Computed properties of CaPd4Bi2 (P42/mnm)

The starting structure is a calculated one from the Alexandria database (agm003457115).

How was it computed?
The geometry is from r2SCAN (our DFT code, 500 eV cutoff) under symmetry constraints. Single-point runs followed with the hybrid HSE06 (our DFT code). Values from PBEsol (our DFT code) follow a separate relaxation.

Computing times, on virtual CPUs of a shared AMD EPYC server
Method | k-points | One run
r2SCAN (our DFT code) | 4×4×7 | 88 s on 1 CPU
r2SCAN (VASP) | 4×4×7 | not given
PBEsol (our DFT code) | 4×4×7 | 58 s on 1 CPU
r2SCAN (our DFT code, second run) | 4×4×7 | 51 s on 1 CPU
TM (VASP) | 4×4×7 | not given
HSE06 (our DFT code) | 4×4×7 | 60 s on 8 CPUs
One run is the wall time to compute the 14-atom cell from scratch, at fixed geometry with those k-points, plus any analysis of its bands, orbitals and charges, which differs between methods.

HSE06 tends to make a metal's bands too wide and its moments too large, so a GGA is often nearer to measurement. The density of states is a broadened average over interpolated bands, and can be 20% or more from the value at the Fermi level itself.

Where are the atoms?
The crystal is tetragonal (P42/mnm). Its primitive cell in extended XYZ format, in Å:
14
Lattice="8.1222 0 0 0 8.1222 0 0 0 4.4009" pbc="T T T"
Ca 0 0 0
Ca 4.061 4.061 2.2
Pd 1.138 4.861 0
Pd 6.984 3.261 0
Pd 7.322 5.199 2.2
Pd 0.8 2.923 2.2
Pd 5.199 7.322 2.2
Pd 2.923 0.8 2.2
Pd 3.261 6.984 0
Pd 4.861 1.138 0
Bi 2.328 2.328 0
Bi 5.794 5.794 0
Bi 1.733 6.389 2.2
Bi 6.389 1.733 2.2

What does the calculation predict?
Property | Method and value
Formation energy (eV/atom) | r2SCAN gives −0.453, PBEsol gives −0.437
Volume per atom (Å³) | r2SCAN gives 20.74, PBEsol gives 20.16
Bulk modulus (GPa) | PBEsol gives 102
Density of states within 0.4 eV of E_F (states/eV per atom) | r2SCAN gives 0.51, HSE06 gives 0.40, PBEsol gives 0.53
Shear modulus (GPa) | PBEsol gives 24
Highest phonon at Γ (cm⁻¹) | PBEsol gives 185

It has no band gap in r2SCAN. It has none in HSE06 either.

What is known of its stability?
At 0 K, PBEsol finds no imaginary vibration at the zone centre, though the machine-learned potential MACE-MPA-0 finds almost no stiffness against one strain.